Relaxed structures: UAuCu4

The amount of Zn in UAuCu4 was varied, by putting it in place of one Cu atom in cells of 24 and 6 atoms. In each cell the atoms and the lattice relaxed.

UAuCu4 (F-43m), spin-polarized, not the ground state, relaxed in HSE06 (doubtful):
{"group": "F-43m", "cell": {"a": 7.151}, "sites": [["Au", "4c", 0.25, 0.25, 0.25], ["Cu", "16e", 0.1234, 0.1234, 0.6234], ["U", "4a", 0, 0, 0]]}

Zn substituting for Cu in UAuCu4 (F-43m), 6.25% Zn, spin-polarized, not the ground state, relaxed in PBEsol:
{"group": "R3m", "cell": {"a": 9.963, "c": 12.182}, "sites": [["Au", "3a", 0, 0, 0.7512], ["Au", "9b", 0.1668, 0.3335, 0.0824], ["Cu", "9b", 0.0832, 0.1664, 0.5414], ["Cu", "9b", 0.1672, 0.3343, 0.7095], ["Cu", "9b", 0.1683, 0.0841, 0.2079], ["Cu", "18c", 0.0014, 0.2506, 0.8749], ["U", "3a", 0, 0, 0.0001], ["U", "9b", 0.1693, 0.3387, 0.3328], ["Zn", "3a", 0, 0, 0.3769]]}

Zn substituting for Cu in UAuCu4 (F-43m), 6.25% Zn, spin-polarized, not the ground state, relaxed in LDA:
{"group": "R3m", "cell": {"a": 9.86, "c": 12.055}, "sites": [["Au", "3a", 0, 0, 0.7511], ["Au", "9b", 0, 0.5, 0.7491], ["Cu", "9b", 0.0833, 0.1665, 0.5416], ["Cu", "9b", 0.1672, 0.3345, 0.7094], ["Cu", "9b", 0.1683, 0.0842, 0.208], ["Cu", "18c", 0.0014, 0.2507, 0.8748], ["U", "3a", 0, 0, 0.0001], ["U", "9b", 0.1692, 0.3384, 0.3329], ["Zn", "3a", 0, 0, 0.3772]]}

Zn substituting for Cu in UAuCu4 (F-43m), 6.25% Zn, spin-polarized, not the ground state, relaxed in r2SCAN (doubtful):
{"group": "R3m", "cell": {"a": 10.096, "c": 12.357}, "sites": [["Au", "3a", 0, 0, 0.7509], ["Au", "9b", 0.0007, 0.5004, 0.7495], ["Cu", "9b", 0.083, 0.1659, 0.541], ["Cu", "9b", 0.1674, 0.3348, 0.7099], ["Cu", "9b", 0.1688, 0.0844, 0.2079], ["Cu", "18c", 0.002, 0.251, 0.8746], ["U", "3a", 0, 0, 0.9992], ["U", "9b", 0.1694, 0.3388, 0.3333], ["Zn", "3a", 0, 0, 0.3775]]}

Zn substituting for Cu in UAuCu4 (F-43m), 6.25% Zn, spin-polarized, not the ground state, relaxed in HSE06 (doubtful):
{"group": "R3m", "cell": {"a": 10.14, "c": 12.446}, "sites": [["Au", "3a", 0, 0, 0.7503], ["Au", "9b", 0.1671, 0.3343, 0.0831], ["Cu", "9b", 0.0831, 0.1662, 0.5417], ["Cu", "9b", 0.1673, 0.3347, 0.7098], ["Cu", "9b", 0.1688, 0.0844, 0.208], ["Cu", "18c", 0.0018, 0.2508, 0.8746], ["U", "3a", 0, 0, 0.9995], ["U", "9b", 0.1692, 0.3385, 0.3323], ["Zn", "3a", 0, 0, 0.3777]]}

Zn substituting for Cu in UAuCu4 (F-43m), 25% Zn, spin-polarized, not the ground state, relaxed in PBEsol:
6
Lattice="0 5.0401 0 3.5639 2.5201 2.5201 3.5435 2.5201 -2.4912" pbc="T T T"
U 3.531 2.52 -2.473
Cu 2.67 5.04 -1.241
Au 1.76 2.52 0.031
Cu 4.441 3.787 0.012
Cu 4.441 6.293 0.012
Zn 2.693 5.04 1.232

Zn substituting for Cu in UAuCu4 (F-43m), 25% Zn, spin-polarized, not the ground state, relaxed in LDA:
6
Lattice="0 4.9882 0 3.5272 2.4941 2.4941 3.5049 2.4941 -2.4626" pbc="T T T"
U 3.495 2.494 -2.448
Cu 2.641 4.988 -1.225
Au 1.74 2.494 0.033
Cu 4.393 3.749 0.014
Cu 4.393 6.228 0.014
Zn 2.665 4.988 1.219

Zn substituting for Cu in UAuCu4 (F-43m), 25% Zn, spin-polarized, not the ground state, relaxed in r2SCAN:
6
Lattice="0 5.0847 0 3.5955 2.5424 2.5424 3.5825 2.5424 -2.524" pbc="T T T"
U 3.567 2.542 -2.502
Cu 2.699 5.085 -1.257
Au 1.776 2.542 0.03
Cu 4.484 3.822 0.005
Cu 4.484 6.347 0.005
Zn 2.722 5.085 1.236

Zn substituting for Cu in UAuCu4 (F-43m), 25% Zn, spin-polarized, not the ground state, relaxed in HSE06:
6
Lattice="0 5.1117 0 3.6145 2.5558 2.5558 3.5987 2.5558 -2.5335" pbc="T T T"
U 3.583 2.556 -2.511
Cu 2.711 5.112 -1.262
Au 1.785 2.556 0.031
Cu 4.507 3.842 0.008
Cu 4.507 6.382 0.008
Zn 2.736 5.112 1.243
